Relaxed structures: B2AsSb

In B2AsSb, a fraction x of the As atoms was replaced by P. Every composition used one cell of 16 atoms with 4 of these sites, and the atoms and the lattice relaxed.

B4AsPSb2 (P-42m), relaxed in PBEsol (Quantum ESPRESSO):
{"group": "P-42m", "cell": {"a": 4.925, "c": 4.964}, "sites": [["As", "1d", 0.5, 0.5, 0], ["B", "4n", 0.2419, 0.2419, 0.2225], ["P", "1a", 0, 0, 0], ["Sb", "2f", 0, 0.5, 0.5]]}
